Relaxed structures: Ti4TaN4

In Ti4TaN4, one Ti atom in 16 was replaced by Hf or W. All runs used one cell of 36 atoms, in which the atoms and the lattice relaxed.

Ti4TaN4 (I4/m), relaxed in r2SCAN+D3(BJ)-ATM:
{"group": "I4/m", "cell": {"a": 6.666, "c": 4.272}, "sites": [["N", "8h", 0.1011, 0.6969, 0], ["Ta", "2a", 0, 0, 0], ["Ti", "8h", 0.1004, 0.6945, 0.5]]}

Ti4TaN4 (I4/m), relaxed in HSE06:
{"group": "I4/m", "cell": {"a": 6.645, "c": 4.263}, "sites": [["N", "8h", 0.1018, 0.6963, 0], ["Ta", "2a", 0, 0, 0], ["Ti", "8h", 0.0997, 0.6941, 0.5]]}

Hf substituting for Ti in Ti4TaN4 (I4/m), 1 in 16, relaxed in r2SCAN:
36
Lattice="-0.0077 6.6962 -4.3054 6.7142 -0.0077 4.3054 6.7142 -0.0077 -4.3054" pbc="T T T"
Ti 6.035 4.645 -6.456
Ti 8.762 6 -6.472
N 7.396 2.014 -4.305
Ti 5.43 2.674 -4.305
Ti 8.007 4.015 -4.305
N 6.028 4.656 -4.305
Ti 4.026 5.382 -4.305
Ti 10.744 5.362 -4.305
N 2.033 6.006 -4.305
N 8.731 5.996 -4.305
Ta -0.002 6.69 -4.305
Ta 6.685 6.68 -4.305
N 9.39 1.306 -2.198
Ti 7.372 2.05 -2.17
N 12.102 2.661 -2.157
Ta 10.074 3.349 -2.184
N 8.03 4.019 -2.161
Ti 6.035 4.645 -2.154
N 4.033 5.371 -2.156
Ti 4.675 0.658 -2.135
N 2.676 1.314 -2.107
N 5.388 2.669 -2.148
Ta 3.359 3.356 -2.121
N 1.316 4.027 -2.144
N 10.747 5.364 -2.15
Ti 8.762 6 -2.139
N 11.44 0.646 0
N 4.676 0.665 0
Ti 2.683 1.279 0
Hf 9.405 1.35 0
N 7.343 2.031 0
Ti 5.402 2.675 0
Ti 7.996 4.032 0
N 6.025 4.661 0
Ti 4.675 0.658 2.135
Ti 7.372 2.05 2.17

Hf substituting for Ti in Ti4TaN4 (I4/m), 1 in 16, relaxed in PBEsol:
36
Lattice="-0.0081 6.6635 -4.2722 6.6817 -0.0081 4.2722 6.6817 -0.0081 -4.2722" pbc="T T T"
Ti 5.989 4.606 -6.407
Ti 8.736 5.954 -6.421
N 7.363 2.002 -4.272
Ti 5.417 2.642 -4.272
Ti 7.95 4.009 -4.272
N 5.995 4.634 -4.272
Ti 4.023 5.371 -4.272
Ti 10.709 5.355 -4.272
N 2.023 5.973 -4.272
N 8.687 5.961 -4.272
Ta 6.654 6.648 -4.272
Ta 0 6.656 -4.272
N 9.342 1.3 -2.185
Ti 7.354 2.054 -2.153
Ta 10.023 3.33 -2.168
Ti 4.634 0.674 -2.118
N 2.66 1.308 -2.087
N 12.042 2.645 -2.14
N 5.36 2.653 -2.132
Ta 3.341 3.339 -2.104
N 1.31 4.009 -2.128
N 7.992 4.001 -2.144
Ti 5.989 4.606 -2.138
N 4.017 5.345 -2.138
N 10.698 5.336 -2.134
Ti 8.736 5.954 -2.124
N 11.389 0.644 0
N 4.654 0.664 0
Ti 2.654 1.258 0
Hf 9.349 1.334 0
N 7.305 2.021 0
Ti 5.386 2.646 0
Ti 7.943 4.024 0
N 5.993 4.639 0
Ti 4.634 0.674 2.118
Ti 7.354 2.054 2.153

Hf substituting for Ti in Ti4TaN4 (I4/m), 1 in 16, relaxed in r2SCAN+D3(BJ)-ATM:
36
Lattice="-0.0078 6.6804 -4.2941 6.6988 -0.0078 4.2941 6.6988 -0.0078 -4.2941" pbc="T T T"
Ti 8.739 5.986 -6.454
Ti 6.022 4.636 -6.439
N 7.379 2.01 -4.294
Ti 5.415 2.668 -4.294
Ti 7.991 4.005 -4.294
N 6.014 4.644 -4.294
Ti 10.718 5.347 -4.294
Ti 4.015 5.366 -4.294
N 2.03 5.992 -4.294
N 8.712 5.982 -4.294
Ta -0.001 6.674 -4.294
Ta 6.67 6.664 -4.294
N 9.368 1.302 -2.193
Ti 7.355 2.043 -2.164
N 12.075 2.654 -2.151
Ta 10.05 3.341 -2.179
N 8.011 4.009 -2.155
Ti 4.666 0.656 -2.13
N 2.67 1.31 -2.101
N 5.376 2.662 -2.143
Ta 3.351 3.349 -2.115
N 1.312 4.017 -2.139
Ti 6.022 4.636 -2.149
N 4.024 5.36 -2.15
N 10.722 5.352 -2.144
Ti 8.739 5.986 -2.134
N 11.414 0.645 0
N 4.664 0.663 0
Ti 2.678 1.278 0
Hf 9.384 1.35 0
N 7.325 2.027 0
Ti 5.387 2.67 0
Ti 7.979 4.022 0
N 6.011 4.65 0
Ti 4.666 0.656 2.13
Ti 7.355 2.043 2.164

Hf substituting for Ti in Ti4TaN4 (I4/m), 1 in 16, relaxed in HSE06:
36
Lattice="-0.008 6.6609 -4.2871 6.6802 -0.008 4.2871 6.6802 -0.008 -4.2871" pbc="T T T"
Ti 6.01 4.621 -6.428
Ti 8.718 5.972 -6.445
N 7.363 2.006 -4.287
Ti 5.405 2.664 -4.287
Ti 7.966 3.986 -4.287
N 5.994 4.626 -4.287
Ti 10.683 5.334 -4.287
Ti 3.999 5.353 -4.287
N 2.029 5.97 -4.287
N 8.689 5.955 -4.287
Ta 6.65 6.644 -4.287
Ta 0.001 6.654 -4.287
N 9.337 1.294 -2.193
Ti 7.33 2.041 -2.158
Ta 10.023 3.332 -2.176
N 7.984 4.002 -2.152
Ti 4.649 0.648 -2.128
N 2.657 1.302 -2.094
N 5.365 2.65 -2.14
N 12.045 2.642 -2.148
Ta 3.343 3.34 -2.111
N 1.304 4.01 -2.135
Ti 6.01 4.621 -2.147
N 4.017 5.348 -2.146
N 10.697 5.34 -2.141
Ti 8.718 5.972 -2.129
N 11.385 0.645 0
N 4.648 0.665 0
Ti 2.676 1.271 0
Hf 9.361 1.345 0
N 7.303 2.027 0
Ti 5.373 2.667 0
Ti 7.952 4.006 0
N 5.99 4.632 0
Ti 4.649 0.648 2.128
Ti 7.33 2.041 2.158

W substituting for Ti in Ti4TaN4 (I4/m), 1 in 16, relaxed in r2SCAN:
36
Lattice="0.0011 6.6913 -4.2723 6.6923 0.0011 4.2723 6.6923 0.0011 -4.2723" pbc="T T T"
Ti 6.017 4.654 -6.409
Ti 8.734 5.998 -6.411
N 7.365 2.02 -4.272
Ti 5.366 2.692 -4.272
Ti 7.982 3.992 -4.272
N 6.016 4.672 -4.272
Ti 4.009 5.398 -4.272
Ti 10.695 5.384 -4.272
N 2.018 6.026 -4.272
N 8.726 6.032 -4.272
Ta 6.707 6.685 -4.272
Ta 3.347 3.33 -2.176
Ti 4.639 0.663 -2.119
N 2.66 1.297 -2.126
N 9.352 1.298 -2.146
Ti 7.359 2.056 -2.14
N 5.378 2.665 -2.139
N 12.071 2.666 -2.134
Ta 10.04 3.331 -2.097
N 1.315 4.022 -2.136
N 8.007 4.023 -2.136
Ti 6.017 4.654 -2.135
N 4.02 5.369 -2.134
N 10.712 5.371 -2.138
Ti 8.734 5.998 -2.133
N 4.676 0.684 0
N 11.392 0.665 0
Ti 2.688 1.325 0
W 9.448 1.438 0
N 7.356 2.023 0
Ti 5.393 2.683 0
Ti 8.01 3.992 0
N 6.011 4.663 0
Ta 6.687 6.687 0
Ti 4.639 0.663 2.119
Ti 7.359 2.056 2.14

W substituting for Ti in Ti4TaN4 (I4/m), 1 in 16, relaxed in PBEsol:
36
Lattice="0.0013 6.6556 -4.2438 6.6577 0.0013 4.2438 6.6577 0.0013 -4.2438" pbc="T T T"
Ti 5.973 4.613 -6.367
Ti 8.705 5.96 -6.368
N 7.33 2.013 -4.244
Ti 5.359 2.662 -4.244
Ti 7.929 3.992 -4.244
N 5.981 4.648 -4.244
Ti 4.006 5.386 -4.244
Ti 10.662 5.373 -4.244
N 2.009 5.986 -4.244
N 8.68 5.981 -4.244
Ta 6.673 6.655 -4.244
Ta 13.311 6.655 -4.244
Ta 3.329 3.314 -2.155
Ti 4.606 0.675 -2.107
N 2.645 1.297 -2.106
N 9.303 1.298 -2.138
Ti 7.331 2.059 -2.127
N 5.347 2.649 -2.125
N 12.004 2.65 -2.119
Ta 9.987 3.315 -2.089
N 1.31 4.005 -2.122
N 7.968 4.006 -2.122
Ti 5.973 4.613 -2.121
N 4.003 5.34 -2.121
N 10.661 5.341 -2.122
Ti 8.705 5.96 -2.12
N 4.651 0.682 0
N 11.331 0.67 0
Ti 2.652 1.292 0
W 9.366 1.378 0
N 7.324 2.02 0
Ti 5.38 2.65 0
Ti 7.948 3.993 0
N 5.978 4.64 0
Ti 4.606 0.675 2.107
Ti 7.331 2.059 2.127

W substituting for Ti in Ti4TaN4 (I4/m), 1 in 16, relaxed in r2SCAN+D3(BJ)-ATM:
36
Lattice="0.0006 6.6758 -4.2616 6.6763 0.0006 4.2616 6.6763 0.0006 -4.2616" pbc="T T T"
Ti 6.003 4.645 -6.393
Ti 8.711 5.984 -6.395
N 7.347 2.015 -4.262
Ti 5.351 2.686 -4.262
Ti 7.966 3.983 -4.262
N 6.001 4.66 -4.262
Ti 3.998 5.383 -4.262
Ti 10.669 5.366 -4.262
N 2.014 6.013 -4.262
N 8.706 6.016 -4.262
Ta 6.69 6.669 -4.262
Ta 3.339 3.323 -2.167
Ti 4.63 0.661 -2.114
N 2.653 1.292 -2.12
N 9.329 1.293 -2.141
Ti 7.341 2.048 -2.134
N 5.367 2.658 -2.134
N 12.043 2.659 -2.128
Ta 10.015 3.323 -2.094
N 1.31 4.013 -2.131
N 7.986 4.014 -2.13
Ti 6.003 4.645 -2.13
N 4.011 5.358 -2.129
N 10.687 5.359 -2.133
Ti 8.711 5.984 -2.128
N 4.664 0.681 0
N 11.364 0.662 0
Ti 2.682 1.326 0
W 9.424 1.433 0
N 7.337 2.019 0
Ti 5.376 2.678 0
Ti 7.992 3.981 0
N 5.997 4.651 0
Ta 6.671 6.672 0
Ti 4.63 0.661 2.114
Ti 7.341 2.048 2.134

W substituting for Ti in Ti4TaN4 (I4/m), 1 in 16, relaxed in HSE06:
36
Lattice="0.0008 6.6584 -4.2501 6.6584 0.0008 4.2501 6.6584 0.0008 -4.2501" pbc="T T T"
Ti 5.991 4.63 -6.374
Ti 8.687 5.971 -6.376
N 7.33 2.013 -4.25
Ti 5.339 2.682 -4.25
Ti 7.94 3.964 -4.25
N 5.981 4.646 -4.25
Ti 3.979 5.371 -4.25
Ti 10.633 5.36 -4.25
N 2.014 5.994 -4.25
N 8.685 5.99 -4.25
Ta 6.677 6.655 -4.25
Ta 3.331 3.315 -2.161
Ti 4.609 0.657 -2.106
N 2.642 1.287 -2.112
N 9.3 1.288 -2.138
Ti 7.32 2.047 -2.128
N 5.358 2.645 -2.13
N 12.016 2.646 -2.12
Ta 9.989 3.316 -2.089
N 1.302 4.006 -2.128
N 7.961 4.007 -2.122
Ti 5.991 4.63 -2.126
N 4.004 5.35 -2.122
N 10.662 5.351 -2.128
Ti 8.687 5.971 -2.124
N 4.65 0.684 0
N 11.342 0.663 0
Ti 2.683 1.324 0
W 9.405 1.418 0
N 7.318 2.019 0
Ti 5.363 2.68 0
Ti 7.966 3.963 0
N 5.977 4.636 0
Ta 6.657 6.653 0
Ti 4.609 0.657 2.106
Ti 7.32 2.047 2.128
